Relaxed structures: GeSb2SeTe3

A uniaxial stress strained GeSb2SeTe3 along [0001]. Positive strain is tensile. The atoms and the rest of the lattice relaxed, so that the only stress is the imposed one.

GeSb2SeTe3 (R3m), relaxed in PBEsol (VASP):
{"group": "R3m", "cell": {"a": 4.182, "c": 38.424}, "sites": [["Ge", "3a", 0, 0, 0.0032], ["Sb", "3a", 0, 0, 0.1386], ["Sb", "3a", 0, 0, 0.8565], ["Se", "3a", 0, 0, 0.4332], ["Te", "3a", 0, 0, 0.2891], ["Te", "3a", 0, 0, 0.5705], ["Te", "3a", 0, 0, 0.7088]]}

GeSb2SeTe3 (R3m), -2.4% uniaxial strain along [0001], relaxed in PBEsol (VASP):
{"group": "R3m", "cell": {"a": 4.215, "c": 37.499}, "sites": [["Ge", "3a", 0, 0, 0.9965], ["Sb", "3a", 0, 0, 0.144], ["Sb", "3a", 0, 0, 0.8618], ["Se", "3a", 0, 0, 0.5678], ["Te", "3a", 0, 0, 0.2903], ["Te", "3a", 0, 0, 0.4296], ["Te", "3a", 0, 0, 0.71]]}

GeSb2SeTe3 (R3m), -1.2% uniaxial strain along [0001], relaxed in PBEsol (VASP):
{"group": "R3m", "cell": {"a": 4.197, "c": 37.96}, "sites": [["Ge", "3a", 0, 0, 0.9966], ["Sb", "3a", 0, 0, 0.1438], ["Sb", "3a", 0, 0, 0.8616], ["Se", "3a", 0, 0, 0.5674], ["Te", "3a", 0, 0, 0.2907], ["Te", "3a", 0, 0, 0.4295], ["Te", "3a", 0, 0, 0.7104]]}

GeSb2SeTe3 (R3m), +1.2% uniaxial strain along [0001], relaxed in PBEsol (VASP):
{"group": "R3m", "cell": {"a": 4.167, "c": 38.882}, "sites": [["Ge", "3a", 0, 0, 0.9969], ["Sb", "3a", 0, 0, 0.1432], ["Sb", "3a", 0, 0, 0.8611], ["Se", "3a", 0, 0, 0.5662], ["Te", "3a", 0, 0, 0.2917], ["Te", "3a", 0, 0, 0.4295], ["Te", "3a", 0, 0, 0.7113]]}

GeSb2SeTe3 (R3m), +2.4% uniaxial strain along [0001], relaxed in PBEsol (VASP):
{"group": "R3m", "cell": {"a": 4.154, "c": 39.344}, "sites": [["Ge", "3a", 0, 0, 0.9972], ["Sb", "3a", 0, 0, 0.1429], ["Sb", "3a", 0, 0, 0.8607], ["Se", "3a", 0, 0, 0.5655], ["Te", "3a", 0, 0, 0.2923], ["Te", "3a", 0, 0, 0.4295], ["Te", "3a", 0, 0, 0.7118]]}

GeSb2SeTe3 (R3m), +2.4% uniaxial strain along [0001], other dimensions held, relaxed in PBEsol (VASP):
{"group": "R3m", "cell": {"a": 4.181, "c": 39.344}, "sites": [["Ge", "3a", 0, 0, 0.0028], ["Sb", "3a", 0, 0, 0.1394], ["Sb", "3a", 0, 0, 0.8572], ["Se", "3a", 0, 0, 0.435], ["Te", "3a", 0, 0, 0.2878], ["Te", "3a", 0, 0, 0.5704], ["Te", "3a", 0, 0, 0.7074]]}
